Relaxed structures: MnFeAlAs

A uniaxial stress strained MnFeAlAs along [100]. Positive strain is tensile. Indices refer to the conventional cell of the ordered crystal (P21). The atoms and the rest of the lattice relaxed, so that the only stress is the imposed one.

MnFeAlAs (P21), -1% uniaxial strain along [100], spin-polarized, relaxed in PBEsol (Quantum ESPRESSO):
{"group": "P2_1", "cell": {"a": 4.578, "b": 4.655, "c": 4.69, "beta": 93.01}, "sites": [["Al", "2a", 0.0838, 0.1491, 0.1486], ["As", "2a", 0.3936, 0.3443, 0.6729], ["Fe", "2a", 0.125, 0.6383, 0.3708], ["Mn", "2a", 0.4041, 0.8682, 0.8477]]}

MnFeAlAs (P21), +1% uniaxial strain along [100], spin-polarized, relaxed in PBEsol (Quantum ESPRESSO):
{"group": "P2_1", "cell": {"a": 4.664, "b": 4.633, "c": 4.671, "beta": 92.89}, "sites": [["Al", "2a", 0.1485, 0.3491, 0.0847], ["As", "2a", 0.3273, 0.6561, 0.6063], ["Fe", "2a", 0.3717, 0.8606, 0.1268], ["Mn", "2a", 0.152, 0.1342, 0.5977]]}

MnFeAlAs (P21), +2% uniaxial strain along [100], spin-polarized, relaxed in PBEsol (Quantum ESPRESSO):
{"group": "P2_1", "cell": {"a": 4.652, "b": 4.624, "c": 4.717, "beta": 92.83}, "sites": [["Al", "2a", 0.1485, 0.3483, 0.0849], ["As", "2a", 0.3278, 0.6564, 0.6063], ["Fe", "2a", 0.3721, 0.8601, 0.1277], ["Mn", "2a", 0.1513, 0.1352, 0.5982]]}

MnFeAlAs (P21), +2% uniaxial strain along [100], other dimensions held, spin-polarized, relaxed in PBEsol (Quantum ESPRESSO):
{"group": "P2_1", "cell": {"a": 4.678, "b": 4.643, "c": 4.717, "beta": 93.0}, "sites": [["Al", "2a", 0.1485, 0.3487, 0.0845], ["As", "2a", 0.3273, 0.6563, 0.6059], ["Fe", "2a", 0.3726, 0.8608, 0.1278], ["Mn", "2a", 0.1516, 0.1342, 0.5981]]}
